Relaxed structures: PtPdSe4

In PtPdSe4, one Pd atom in 4 was replaced by Cu or Au. All runs used one cell of 24 atoms, in which the atoms and the lattice relaxed.

Cu substituting for Pd in PtPdSe4 (P21/c), 1 in 4, relaxed in rev-vdW-DF2 (VASP) (doubtful):
24
Lattice="-5.853 5.9459 0.0584 -5.8581 -5.9512 0.0182 5.7997 0.0403 7.3428" pbc="T T T"
Pt -2.929 -2.976 0.009
Pd -5.856 -0.003 0.038
Pd 0 0 0
Pt -2.926 2.973 0.029
Se -6.543 -2.267 0.813
Se -8.124 0.706 0.802
Se -2.265 0.713 0.759
Se -6.515 3.662 0.771
Se -3.611 -2.224 2.898
Se -5.217 0.722 2.993
Se 0.638 0.743 2.984
Se -3.593 3.691 3.042
Pd -0.029 -2.955 3.681
Pt -2.956 0.018 3.71
Pt 2.9 0.02 3.671
Cu -0.027 2.993 3.701
Se -2.318 -3.656 4.378
Se -6.549 -0.708 4.436
Se -0.695 -0.687 4.426
Se -2.3 2.259 4.522
Se 0.603 -3.627 6.648
Se 2.212 -0.671 6.617
Se 0.632 2.302 6.606
Se -3.646 -0.678 6.661

Au substituting for Pd in PtPdSe4 (P21/c), 1 in 4, relaxed in rev-vdW-DF2 (VASP) (doubtful):
24
Lattice="-5.81 5.942 -0.0461 -5.8199 -5.9488 0.0803 5.7934 -0.0974 7.7612" pbc="T T T"
Pt -2.91 -2.974 0.04
Pd -5.815 -0.003 0.017
Pd 0 0 0
Pt -2.905 2.971 -0.023
Se -2.253 0.731 0.742
Se -6.473 3.683 0.717
Se -6.496 -2.249 0.785
Se -8.068 0.717 0.756
Se -3.487 -2.27 3.019
Se 0.659 0.568 3.083
Se -5.167 0.652 3.145
Se -3.539 3.606 3.178
Pd -0.013 -3.023 3.921
Pt -2.918 -0.052 3.898
Pt 2.897 -0.049 3.881
Au -0.008 2.922 3.858
Se -2.297 -3.71 4.618
Se -0.669 -0.756 4.65
Se -6.496 -0.673 4.712
Se -2.349 2.165 4.776
Se 2.231 -0.821 7.04
Se 0.659 2.144 7.011
Se 0.636 -3.787 7.078
Se -3.583 -0.835 7.053
